Relaxed structures: Ta2WMn

Superlattices of Ta2WMn and Ta2VMn were built with (001) interfaces. Each has n planes of W and then n of V, and n was varied. Each stands free: its atoms and lattice relaxed, so the two kinds of layer share one in-plane lattice. The two pure crystals are given unstrained, in the same structure.

Ta2WMn (P4/mmm), relaxed in r2SCAN (VASP):
{"group": "P4/mmm", "cell": {"a": 3.145, "c": 6.319}, "sites": [["Mn", "1d", 0.5, 0.5, 0.5], ["Ta", "2g", 0, 0, 0.2611], ["W", "1c", 0.5, 0.5, 0]]}

Ta4VWMn2 (P4/mmm), 1 + 1 superlattice, relaxed in PBEsol (VASP):
{"group": "P4/mmm", "cell": {"a": 3.094, "c": 12.493}, "sites": [["Mn", "2h", 0.5, 0.5, 0.2475], ["Ta", "2g", 0, 0, 0.1271], ["Ta", "2g", 0, 0, 0.3676], ["V", "1c", 0.5, 0.5, 0], ["W", "1d", 0.5, 0.5, 0.5]]}

Ta4VWMn2 (P4/mmm), 2 + 2 superlattice, relaxed in r2SCAN (VASP):
{"group": "P4/mmm", "cell": {"a": 3.113, "c": 25.219}, "sites": [["Mn", "1c", 0.5, 0.5, 0], ["Mn", "1d", 0.5, 0.5, 0.5], ["Mn", "2h", 0.5, 0.5, 0.2475], ["Ta", "2g", 0, 0, 0.0597], ["Ta", "2g", 0, 0, 0.1876], ["Ta", "2g", 0, 0, 0.3074], ["Ta", "2g", 0, 0, 0.4398], ["V", "2h", 0.5, 0.5, 0.1236], ["W", "2h", 0.5, 0.5, 0.3736]]}

Ta4VWMn2 (P4/mmm), 2 + 2 superlattice, relaxed in PBEsol (VASP):
{"group": "P4/mmm", "cell": {"a": 3.095, "c": 24.96}, "sites": [["Mn", "1c", 0.5, 0.5, 0], ["Mn", "1d", 0.5, 0.5, 0.5], ["Mn", "2h", 0.5, 0.5, 0.2472], ["Ta", "2g", 0, 0, 0.06], ["Ta", "2g", 0, 0, 0.1869], ["Ta", "2g", 0, 0, 0.3072], ["Ta", "2g", 0, 0, 0.4396], ["V", "2h", 0.5, 0.5, 0.1234], ["W", "2h", 0.5, 0.5, 0.3734]]}

Ta2VMn (P4/mmm), relaxed in PBEsol (VASP):
{"group": "P4/mmm", "cell": {"a": 3.059, "c": 6.234}, "sites": [["Mn", "1d", 0.5, 0.5, 0.5], ["Ta", "2g", 0, 0, 0.258], ["V", "1c", 0.5, 0.5, 0]]}
